Relaxed structures from a DFT study of Mo on Mg's site in MgF2 (P42/mnm)

They can include metastable forms and reference structures, such as a clean host or a free molecule. Learned potentials proposed many of the starting structures, and made any amorphous part.

A periodic cell (F52Mg25Mo, charge +3, atomic moments summing to 0.9 μB), relaxed in r2SCAN:
78
Lattice="9.2388 0 -3.0447 0 4.6194 -9.1341 4.6194 9.2388 0" pbc="T T T"
F 8.482 5.24 -10.889
Mg 6.823 7.027 -10.658
F 10.195 8.257 -10.677
F 10.164 12.922 -10.672
F 8.299 10.005 -10.601
Mg 11.409 11.419 -10.562
F 6.025 6.021 -9.18
F 7.935 7.663 -9.18
F 7.857 12.389 -9.152
F 12.471 12.442 -9.2
Mo 4.822 13.428 -9.156
Mg 4.663 4.605 -9.133
F 1.397 5.726 -9.111
F 10.571 6.039 -9.113
F 3.151 7.677 -9.135
Mg 4.405 9.126 -9.15
Mg 9.291 9.098 -9.111
F 10.57 10.598 -9.06
F 5.548 11.493 -9.135
Mg 9.215 4.623 -8.937
F 5.576 8.425 -7.74
F 8.292 10.03 -7.659
F 12.929 10.152 -7.718
F 5.549 3.704 -7.6
F 3.666 5.453 -7.625
Mg 6.929 6.929 -7.617
F 10.2 8.306 -7.57
F 3.649 10.118 -7.649
Mg 11.54 11.537 -7.59
F 8.235 5.441 -7.524
Mg 2.365 6.904 -7.513
Mg 7.15 11.539 -7.519
F 1.097 3.862 -7.438
Mg 4.668 9.247 -6.158
F 6.025 10.701 -6.163
Mg 4.648 4.648 -6.077
F 10.587 5.964 -6.143
F 5.97 6.077 -6.12
F 3.278 7.822 -6.075
F 7.869 7.802 -6.11
Mg 9.253 9.196 -6.076
F 7.892 3.077 -6.026
F 3.307 3.207 -6.031
Mg 9.213 4.544 -6.03
F 10.664 10.6 -6.044
Mg 2.331 2.296 -4.562
F 3.699 5.543 -4.572
Mg 11.392 6.813 -4.635
Mg 6.941 6.908 -4.612
F 5.578 8.358 -4.635
F 8.327 10.127 -4.577
Mg 6.832 2.352 -4.541
F 10.171 3.638 -4.525
F 0.917 3.669 -4.514
F 5.568 3.796 -4.531
F 8.3 5.45 -4.522
Mg 2.331 6.924 -4.548
F 10.196 8.328 -4.543
F 13.08 9.896 -4.369
Mg 4.584 9.258 -3.251
F 1.353 1.397 -3.051
F 3.279 3.2 -3.051
Mg 4.598 4.687 -3.054
F 12.482 7.723 -3.063
F 7.915 7.802 -3.109
Mg 9.247 9.241 -3.06
F 6.015 1.406 -3.01
F 7.878 3.095 -3.029
Mg 9.233 4.532 -3.03
F 10.592 5.992 -3.025
F 5.999 6.101 -3.001
F 3.263 7.818 -2.973
F 5.687 8.435 -1.7
Mg 2.352 2.296 -1.613
Mg 7.141 6.884 -1.631
F 3.66 0.831 -1.517
F 5.544 3.865 -1.47
F 3.622 5.506 -1.5

A periodic cell (F52Mg25Mo, charge -2, atomic moments summing to 3.6 μB), relaxed in r2SCAN:
78
Lattice="9.2388 0 -3.0447 0 4.6194 -9.1341 4.6194 9.2388 0" pbc="T T T"
Mo 13.309 13.331 -12.062
Mg 11.574 11.596 -10.682
Mg 6.893 6.934 -10.63
F 10.124 8.364 -10.616
F 8.242 10.156 -10.631
F 8.249 5.533 -10.517
F 10.081 12.927 -10.543
Mg 4.556 4.636 -9.099
Mg 9.25 4.638 -9.072
F 5.984 6.034 -9.087
F 1.379 6.073 -9.066
F 10.58 6.106 -9.082
F 3.245 7.774 -9.104
F 7.815 7.852 -9.104
Mg 4.569 9.234 -9.111
Mg 9.199 9.283 -9.134
F 10.621 10.664 -9.124
F 7.809 12.444 -9.088
F 6.101 10.5 -9.007
F 12.481 12.463 -9.009
F 5.516 3.722 -7.597
F 8.336 5.555 -7.558
Mg 2.265 6.923 -7.603
Mg 6.922 6.926 -7.591
Mg 11.521 6.948 -7.59
F 5.513 8.293 -7.579
F 10.124 8.361 -7.618
F 3.658 10.058 -7.554
F 8.347 10.145 -7.569
F 12.926 10.122 -7.632
Mg 6.955 11.525 -7.567
Mg 11.542 11.534 -7.588
F 3.689 5.515 -7.544
F 1.166 3.763 -7.277
F 7.797 3.294 -6.11
Mg 4.633 4.616 -6.059
Mg 9.28 4.615 -6.053
F 6.014 6.018 -6.067
F 10.63 6.065 -6.051
F 3.224 7.803 -6.076
F 7.834 7.833 -6.086
Mg 4.614 9.216 -6.066
Mg 9.238 9.236 -6.064
F 6.045 10.6 -6.055
F 10.583 10.687 -6.075
F 3.357 3.129 -6.037
F 8.342 1.072 -4.792
Mg 2.34 2.336 -4.573
Mg 6.943 2.334 -4.566
F 3.674 5.499 -4.551
F 8.291 5.469 -4.578
F 5.554 8.313 -4.581
F 10.143 8.321 -4.615
F 5.549 3.734 -4.532
F 10.14 3.707 -4.527
F 0.997 3.818 -4.534
Mg 6.954 6.915 -4.545
Mg 11.656 6.967 -4.495
F 8.305 10.093 -4.518
F 1.255 1.636 -3.182
F 5.997 6.001 -3.066
F 8.014 7.66 -3.096
F 3.192 7.899 -3.14
F 6.009 1.417 -3.045
F 3.265 3.139 -3.037
F 7.82 3.222 -3.006
Mg 4.584 4.594 -3.013
Mg 9.206 4.634 -3.013
F 10.578 6.002 -3.026
Mg 9.286 9.164 -3.017
Mg 4.694 9.26 -3.023
F 6.236 8.88 -1.922
F 3.795 0.961 -1.523
Mg 2.221 2.179 -1.514
F 5.54 3.728 -1.497
F 3.504 5.269 -1.532
Mg 6.758 7.045 -1.498
F 4.678 7.326 -1.243

A periodic cell (F128Mg63Mo, charge +2, atomic moments summing to 1.9 μB), relaxed in r2SCAN:
192
Lattice="-9.2388 -9.2388 0 9.2388 -9.2388 0 0 -9.2388 12.1788" pbc="T T T"
F -1.355 -15.337 0
F -3.224 -12.464 -0.001
F 3.241 -10.656 -0.001
Mo -9.236 -9.241 0.002
Mg -4.608 -9.233 0.001
F 6.094 -7.883 0
F 1.403 -7.833 -0.001
Mg -0.006 -4.627 0
Mg 4.619 -4.619 -0.001
F -3.203 -3.201 -0.001
F -0.879 -17.6 1.494
Mg -2.386 -16.093 1.531
F 0.914 -14.812 1.507
F -3.73 -14.747 1.516
F -5.519 -12.958 1.511
F -0.92 -12.984 1.516
F 3.719 -12.959 1.525
Mg -6.871 -11.603 1.542
Mg 2.311 -11.551 1.519
Mg -2.308 -11.549 1.516
F -3.738 -10.158 1.516
F 0.916 -10.154 1.506
F 5.572 -10.151 1.506
F -5.565 -8.329 1.513
F -0.917 -8.323 1.505
F 3.742 -8.318 1.515
Mg -2.311 -6.926 1.518
Mg 2.309 -6.928 1.515
F -3.72 -5.518 1.526
F 0.92 -5.497 1.515
F -0.911 -3.671 1.512
Mg 2.398 -16.088 1.6
Mg 6.848 -11.634 1.6
F -8.34 -10.135 1.558
F -3.175 -17.101 3.024
F 1.381 -17.091 3.015
F -1.375 -15.305 3.024
Mg 0.003 -13.862 3.047
F -3.225 -12.462 3.029
F 1.41 -12.48 3.029
F -7.853 -12.427 3.04
F -6.048 -10.625 3.041
F -1.4 -10.643 3.026
F 3.24 -10.649 3.029
F 7.851 -10.618 3.015
Mg 0 -9.237 3.01
Mg 4.621 -9.24 3.046
F -3.239 -7.828 3.029
F 1.403 -7.836 3.026
F -1.41 -5.998 3.029
F 3.224 -6.013 3.029
Mg 0.001 -4.619 3.05
F 3.229 -15.248 3.109
Mg -4.623 -13.854 3.057
Mg 4.619 -13.857 3.074
F 6.008 -12.467 3.108
Mg -4.616 -9.24 3.05
Mg 0.023 -18.501 3.218
F -3.703 -14.775 4.55
Mg -2.309 -11.551 4.545
F 0.916 -10.154 4.521
F -0.917 -8.322 4.521
Mg 2.313 -6.927 4.545
F 0.925 -19.403 4.646
F -0.91 -17.57 4.622
F 3.687 -17.579 4.562
Mg -2.313 -16.166 4.589
Mg 2.306 -16.172 4.612
F 0.902 -14.789 4.562
F 5.528 -14.766 4.579
F -0.915 -12.962 4.556
F -5.528 -12.949 4.56
F 3.706 -12.945 4.578
F 8.339 -12.924 4.562
Mg -6.914 -11.564 4.598
Mg 2.312 -11.551 4.553
Mg 6.933 -11.543 4.611
F -3.715 -10.153 4.561
F 5.549 -10.139 4.561
F 3.723 -8.323 4.556
Mg -2.314 -6.923 4.551
F 0.914 -5.521 4.56
Mg 0 -9.239 6.003
F -1.397 -19.87 6.113
F -3.22 -17.08 6.099
F 1.392 -17.081 6.113
F -6.016 -15.261 6.067
F -1.397 -15.258 6.099
F 3.216 -15.256 6.11
Mg -4.614 -13.863 6.081
Mg 0 -13.858 6.088
Mg 4.614 -13.854 6.095
F -7.835 -12.468 6.105
F -3.216 -12.46 6.066
F 1.397 -12.459 6.077
F 6.016 -12.456 6.109
F -6.009 -10.643 6.105
F -1.391 -10.635 6.064
F 3.22 -10.636 6.077
Mg -4.619 -9.239 6.088
Mg 4.619 -9.239 6.088
F -3.23 -7.834 6.071
F 1.397 -7.846 6.063
F -1.404 -6.009 6.071
Mg 0 -4.619 6.088
Mg 0 -18.478 6.172
F -0.926 -8.313 7.529
F -0.914 -22.195 7.617
Mg -2.313 -20.789 7.632
Mg 2.314 -20.793 7.625
F -3.723 -19.394 7.621
F -5.55 -17.577 7.615
F 3.715 -17.564 7.616
Mg -6.933 -16.173 7.565
Mg -2.312 -16.166 7.623
Mg 2.309 -16.165 7.632
Mg 6.913 -16.152 7.578
F -8.34 -14.792 7.615
F -3.706 -14.771 7.598
F 0.915 -14.754 7.621
F 5.528 -14.767 7.617
F -5.528 -12.95 7.598
F -0.901 -12.928 7.615
F 3.703 -12.941 7.626
Mg 2.313 -11.551 7.587
Mg -2.305 -11.544 7.565
F -3.686 -10.137 7.615
F 0.911 -10.147 7.553
F 0.916 -19.395 7.655
F -0.916 -17.562 7.655
Mg -0.023 -9.216 8.955
Mg -0.001 -23.097 9.127
F -3.224 -21.703 9.148
F 1.41 -21.719 9.148
F 3.24 -19.889 9.147
Mg -4.621 -18.476 9.13
Mg 4.616 -18.476 9.126
F -3.24 -17.067 9.147
F 6.048 -17.091 9.135
F 3.225 -15.254 9.148
F 7.853 -15.29 9.136
F -6.008 -15.249 9.068
F -1.41 -15.237 9.147
Mg -4.618 -13.859 9.102
Mg -0.003 -13.855 9.129
Mg 4.623 -13.862 9.12
F -3.229 -12.468 9.067
F -1.403 -19.88 9.151
Mg 0.001 -18.479 9.166
F -7.852 -17.098 9.162
F 1.4 -17.074 9.151
F 1.375 -12.412 9.152
F -1.381 -10.625 9.162
F 3.175 -10.615 9.153
F 8.34 -17.581 10.616
Mg -6.847 -16.081 10.576
Mg 6.87 -16.112 10.634
Mg -2.398 -11.628 10.576
Mg 2.386 -11.624 10.646
F 0.91 -24.046 10.664
F -0.92 -22.22 10.661
F 3.72 -22.198 10.651
Mg -2.309 -20.789 10.661
Mg 2.311 -20.79 10.658
F -3.742 -19.398 10.661
F 0.917 -19.393 10.671
F 5.565 -19.387 10.663
F -5.572 -17.565 10.67
F -0.916 -17.562 10.67
F 3.738 -17.558 10.661
Mg -2.311 -16.166 10.657
Mg 2.308 -16.167 10.661
F -3.719 -14.757 10.651
F 5.519 -14.757 10.665
F 0.92 -14.733 10.66
F 3.73 -12.969 10.661
F -0.914 -12.904 10.669
F 0.879 -10.116 10.679
Mg 0.006 -23.089 12.176
F 1.416 -21.72 12.178
F -1.403 -19.883 12.177
F -6.093 -19.834 12.176
Mg 0 -18.478 12.178
Mg 4.608 -18.483 12.176
F -7.866 -17.105 12.177
F -3.241 -17.061 12.177
F -6.036 -15.276 12.178
F 3.224 -15.253 12.177
F -1.416 -15.235 12.177
Mg -4.619 -13.858 12.177
F 1.356 -12.38 12.176
F -1.373 -10.61 12.176

A periodic cell (F128Mg63Mo, atomic moments summing to 1.9 μB), relaxed in r2SCAN:
192
Lattice="-9.2388 -9.2388 0 9.2388 -9.2388 0 0 -9.2388 12.1788" pbc="T T T"
Mo 0.001 -18.477 0.005
F -1.398 -15.264 0
Mg 0.002 -13.864 0
F -3.22 -12.459 0
F 1.402 -12.464 0
F 7.759 -10.715 0.001
F -6.022 -10.634 0
F -1.399 -10.639 0
F 3.221 -10.644 0
Mg -4.621 -9.235 0
Mg 0 -9.239 0
Mg 4.621 -9.243 0
F -3.222 -7.834 0
F 1.398 -7.839 0
F 6.021 -7.843 -0.001
F -6.002 -6.003 0
F -1.403 -6.014 0
F 3.22 -6.019 0
Mg -4.62 -4.62 0
Mg -0.003 -4.614 0
Mg 4.619 -4.62 0
F -3.237 -3.236 0
F 1.398 -3.214 0
Mg -2.324 -16.157 1.531
F -3.715 -14.765 1.52
F 0.915 -14.767 1.529
F -5.525 -12.952 1.52
F 3.709 -12.951 1.528
F -0.91 -12.95 1.519
Mg -6.915 -11.56 1.531
Mg -2.311 -11.55 1.52
Mg 2.309 -11.551 1.522
F 0.91 -10.151 1.516
F 5.523 -10.157 1.53
F -3.708 -10.147 1.519
F -5.525 -8.322 1.53
F -0.912 -8.327 1.516
F 3.707 -8.332 1.519
Mg -2.31 -6.926 1.522
Mg 2.31 -6.927 1.519
F -3.711 -5.528 1.528
F 0.908 -5.529 1.519
F -0.917 -3.712 1.53
Mg 2.343 -16.135 1.554
Mg 6.894 -11.582 1.555
F -0.95 -17.533 1.718
F -8.291 -10.187 1.719
Mg -4.62 -13.859 3.047
Mg -0.005 -13.857 3.048
F -3.22 -12.459 3.041
F 1.399 -12.461 3.042
F -1.399 -10.639 3.037
F 3.22 -10.641 3.042
Mg -4.616 -9.242 3.048
Mg 0 -9.239 3.03
Mg 4.615 -9.236 3.048
F -3.221 -7.837 3.042
F 1.398 -7.839 3.037
F -1.4 -6.016 3.043
F 3.219 -6.019 3.041
Mg 0.004 -4.62 3.048
Mg -0.001 -18.478 3.135
F -3.248 -17.06 3.059
F 1.409 -17.068 3.06
F 3.228 -15.25 3.071
F -1.42 -15.233 3.059
Mg 4.618 -13.86 3.054
F -7.819 -12.485 3.06
F 6.009 -12.469 3.071
F -5.992 -10.658 3.06
F 7.827 -10.65 3.062
F 0.912 -10.151 4.545
F -0.912 -8.326 4.545
F 0.915 -19.395 4.622
F -0.917 -17.563 4.622
F 3.709 -17.569 4.569
Mg -2.317 -16.163 4.574
Mg 2.308 -16.17 4.584
F -3.713 -14.765 4.57
F 0.908 -14.77 4.569
F 5.529 -14.769 4.571
F -5.526 -12.952 4.57
F -0.907 -12.942 4.569
F 3.709 -12.949 4.571
F 8.331 -12.946 4.57
Mg -6.923 -11.555 4.574
Mg -2.311 -11.55 4.56
Mg 2.31 -11.551 4.564
Mg 6.929 -11.548 4.585
F -3.702 -10.145 4.569
F 5.529 -10.148 4.569
F 3.702 -8.332 4.569
Mg -2.311 -6.927 4.564
Mg 2.31 -6.928 4.559
F 0.907 -5.535 4.569
F -1.4 -19.877 6.104
Mg -0.001 -18.478 6.127
F -3.226 -17.074 6.096
F 1.398 -17.079 6.104
F 6.013 -17.074 6.083
F -6.019 -15.257 6.082
F -1.404 -15.253 6.095
F 3.219 -15.258 6.096
F 7.835 -15.252 6.082
Mg -4.619 -13.858 6.089
Mg 0 -13.859 6.089
Mg 4.618 -13.859 6.09
F -7.835 -12.465 6.096
F -3.22 -12.458 6.082
F 1.403 -12.464 6.083
F 6.018 -12.459 6.097
F -6.014 -10.643 6.096
F -1.399 -10.638 6.075
F 3.225 -10.643 6.082
Mg -4.62 -9.239 6.089
Mg 0 -9.239 6.051
Mg 4.619 -9.239 6.089
F 1.399 -7.84 6.075
Mg 0 -4.619 6.089
F -0.907 -22.181 7.61
Mg -2.311 -20.789 7.619
Mg 2.311 -20.79 7.614
F -3.703 -19.384 7.61
F 0.911 -19.39 7.633
F -5.53 -17.569 7.61
F -0.912 -17.565 7.634
F 3.702 -17.572 7.61
Mg -6.929 -16.169 7.593
Mg -2.311 -16.166 7.614
Mg 2.31 -16.166 7.619
Mg 6.923 -16.162 7.604
F -8.331 -14.771 7.609
F -3.709 -14.768 7.608
F 0.906 -14.775 7.61
F 5.525 -14.765 7.608
F 3.713 -12.952 7.609
F -5.53 -12.948 7.608
F -0.908 -12.947 7.61
Mg 2.316 -11.554 7.604
Mg -2.308 -11.547 7.594
F 0.917 -10.154 7.556
F -3.709 -10.148 7.609
F -0.916 -8.322 7.556
Mg 0.001 -9.238 9.043
Mg -0.004 -23.096 9.13
F -3.22 -21.698 9.138
F 1.4 -21.7 9.136
F -1.399 -19.878 9.142
F 3.22 -19.879 9.136
Mg -4.615 -18.481 9.131
Mg 0 -18.478 9.148
Mg 4.615 -18.475 9.131
F -7.828 -17.067 9.117
F -3.221 -17.076 9.136
F 1.399 -17.078 9.141
F 5.991 -17.059 9.118
F -1.4 -15.256 9.136
F 3.22 -15.258 9.138
F -6.01 -15.248 9.108
F 7.818 -15.232 9.119
Mg -4.619 -13.857 9.124
Mg 0.004 -13.86 9.13
Mg 4.619 -13.858 9.132
F -3.229 -12.466 9.108
F 1.419 -12.483 9.119
F 3.247 -10.657 9.119
F -1.41 -10.649 9.119
F 8.291 -17.531 10.46
F 0.949 -10.184 10.46
F 0.916 -24.005 10.649
F 5.524 -19.395 10.649
F -5.524 -17.56 10.649
Mg 6.915 -16.156 10.648
Mg -6.894 -16.134 10.624
F -0.916 -12.95 10.649
Mg -2.344 -11.582 10.625
Mg 2.324 -11.56 10.648
F -0.909 -22.188 10.659
F 3.71 -22.189 10.65
Mg -2.311 -20.789 10.66
Mg 2.309 -20.79 10.657
F -3.707 -19.385 10.66
F 0.911 -19.39 10.662
F -0.911 -17.565 10.663
F 3.707 -17.57 10.659
Mg -2.31 -16.166 10.657
Mg 2.31 -16.167 10.659
F -3.71 -14.765 10.65
F 0.909 -14.767 10.66
F 5.524 -14.765 10.659
F 3.715 -12.951 10.659
F -7.759 -17.002 12.177

A periodic cell (F128Mg63Mo, charge -2, atomic moments summing to 3.6 μB), relaxed in r2SCAN:
192
Lattice="-9.2388 -9.2388 0 9.2388 -9.2388 0 0 -9.2388 12.1788" pbc="T T T"
F 3.213 -15.261 0.011
Mg 0.009 -13.883 0.003
F -3.219 -12.438 0.007
F -5.988 -10.656 0.002
Mg -4.634 -9.229 0.006
Mg 0.012 -9.242 0
Mg 4.803 -9.213 0.041
F 1.403 -7.845 0.013
F -1.384 -6.043 -0.001
Mg -4.648 -4.653 0.005
Mg -0.018 -4.589 0.006
F 1.433 -3.247 0.02
F 6.814 -8.98 0.804
Mg -2.305 -16.281 1.47
Mg 2.233 -16.243 1.524
F 0.922 -14.746 1.539
F -5.495 -12.965 1.523
F 3.694 -12.961 1.533
F -0.898 -12.923 1.507
Mg -6.887 -11.563 1.547
Mg -2.305 -11.546 1.522
Mg 2.345 -11.528 1.519
Mg 6.937 -11.546 1.471
F 0.905 -10.154 1.52
F -3.689 -10.138 1.524
F -5.499 -8.325 1.54
F -0.903 -8.334 1.524
F 3.756 -8.329 1.537
Mg -2.3 -6.928 1.523
Mg 2.346 -6.939 1.515
F -3.713 -5.562 1.527
F 0.924 -5.556 1.52
F -3.683 -14.76 1.554
F 5.225 -10.472 1.647
F -0.934 -3.804 1.581
F -8.131 -10.164 1.783
F -0.603 -17.139 1.872
F 3.227 -15.247 3.04
Mg -0.021 -13.868 3.036
Mg 4.626 -13.86 3.029
F 1.384 -12.459 3.042
F -1.393 -10.631 3.044
Mg 0.012 -9.241 3.043
F -3.201 -7.849 3.046
F 1.417 -7.848 3.044
Mg 0.06 -18.454 3.068
F -3.25 -17.097 3.083
F -1.512 -15.125 3.097
Mg -4.589 -13.871 3.054
F -7.776 -12.531 3.076
F 6.069 -12.524 3.076
F -3.21 -12.447 3.059
F -5.907 -10.705 3.098
F 3.116 -10.596 3.106
F 7.822 -10.593 3.089
Mg 4.606 -9.286 3.06
Mg -4.612 -9.234 3.055
F -1.379 -6.048 3.062
F 3.226 -6.021 3.052
Mg 0.023 -4.642 3.053
F 1.549 -17.126 3.165
Mg -2.301 -16.173 4.545
Mg 6.95 -11.545 4.548
F 0.93 -19.413 4.627
F -0.881 -17.544 4.622
F 3.768 -17.547 4.6
Mg 2.359 -16.141 4.589
F -3.727 -14.787 4.601
F 0.916 -14.765 4.571
F 5.518 -14.78 4.568
F -5.513 -12.966 4.586
F -0.886 -12.918 4.581
F 3.706 -12.938 4.558
F 8.364 -12.944 4.578
Mg -6.911 -11.558 4.569
Mg 2.276 -11.562 4.577
Mg -2.298 -11.546 4.571
F 0.88 -10.158 4.583
F 5.505 -10.181 4.594
F -3.673 -10.134 4.581
F -0.905 -8.324 4.561
F 3.707 -8.333 4.581
Mg -2.312 -6.93 4.565
Mg 2.324 -6.934 4.568
F 0.915 -5.553 4.585
F -1.395 -19.859 6.089
Mg 0.022 -18.468 6.095
F -3.217 -17.084 6.087
F 1.428 -17.066 6.109
F 6.027 -17.068 6.089
F -6.018 -15.259 6.098
F -1.406 -15.256 6.094
F 3.231 -15.228 6.108
F 7.832 -15.232 6.07
Mg -9.228 -13.853 6.092
Mg -4.613 -13.865 6.101
Mg -0.003 -13.869 6.082
Mg 4.628 -13.829 6.068
F -7.81 -12.475 6.099
F -3.214 -12.464 6.09
F 1.393 -12.464 6.103
F 6.037 -12.449 6.083
F -5.996 -10.649 6.095
F -1.404 -10.638 6.092
F 3.201 -10.633 6.093
Mg -4.601 -9.243 6.1
Mg -0.009 -9.23 6.089
Mg 4.617 -9.241 6.088
F 1.409 -7.841 6.083
F -0.876 -22.135 7.593
Mg -2.294 -20.759 7.596
Mg 2.322 -20.787 7.612
F -3.706 -19.375 7.606
F 0.92 -19.386 7.618
F -5.514 -17.562 7.605
F -0.902 -17.572 7.615
F 3.703 -17.571 7.602
Mg -6.922 -16.165 7.614
Mg -2.31 -16.179 7.601
Mg 2.329 -16.163 7.621
Mg 6.921 -16.136 7.596
F -8.324 -14.761 7.61
F -3.71 -14.779 7.622
F 0.924 -14.775 7.599
F 5.511 -14.726 7.581
F -5.523 -12.957 7.617
F -0.909 -12.973 7.601
F 3.697 -12.913 7.577
Mg -2.314 -11.563 7.619
Mg 2.29 -11.528 7.619
F -3.713 -10.149 7.612
F 0.91 -10.133 7.595
F -0.909 -8.288 7.559
F 7.779 -15.112 9.039
F -1.383 -10.64 9.043
Mg 0.008 -23.064 9.128
F 1.407 -21.678 9.136
F -3.238 -21.626 9.092
F -1.393 -19.861 9.135
F 3.222 -19.881 9.112
Mg -4.619 -18.477 9.136
Mg 0.011 -18.471 9.136
Mg 4.612 -18.463 9.145
F -7.792 -17.101 9.094
F -3.205 -17.094 9.127
F 1.394 -17.061 9.128
F 5.943 -16.996 9.075
F -6.022 -15.257 9.137
F -1.383 -15.295 9.114
F 3.231 -15.242 9.136
Mg 0.017 -13.888 9.125
Mg 4.593 -13.788 9.098
F -3.218 -12.472 9.134
F 1.416 -12.479 9.126
F 3.226 -10.642 9.133
Mg -0.015 -9.209 9.119
Mg -4.617 -13.861 9.15
F 8.301 -17.293 10.339
F 0.909 -23.986 10.627
F 0.909 -19.385 10.649
F 5.498 -19.394 10.615
F -5.5 -17.557 10.642
F 3.637 -17.628 10.634
Mg 6.879 -16.032 10.583
F -3.725 -14.808 10.647
F 5.594 -14.554 10.555
F -0.93 -13.054 10.598
F 0.906 -10.181 10.597
F -0.903 -22.165 10.657
F 3.692 -22.201 10.652
Mg -2.316 -20.787 10.653
Mg 2.338 -20.762 10.667
F -3.701 -19.378 10.658
F -0.9 -17.567 10.658
Mg -6.96 -16.196 10.672
Mg -2.303 -16.168 10.653
Mg 2.329 -16.181 10.668
F 0.925 -14.787 10.66
F 3.696 -12.929 10.657
Mg -2.268 -11.558 10.7
Mg 2.299 -11.542 10.678
F 5.613 -16.615 11.93
Mo 8.585 -18.927 12.12
F -1.427 -24.474 12.157
F 1.405 -21.689 12.175
F -1.4 -19.865 12.172
F 3.214 -19.838 12.167
F -7.783 -17.066 12.152
F -3.202 -17.091 12.177
F 3.21 -15.235 12.171
Mg 4.661 -13.895 12.173
F -3.257 -12.557 12.16
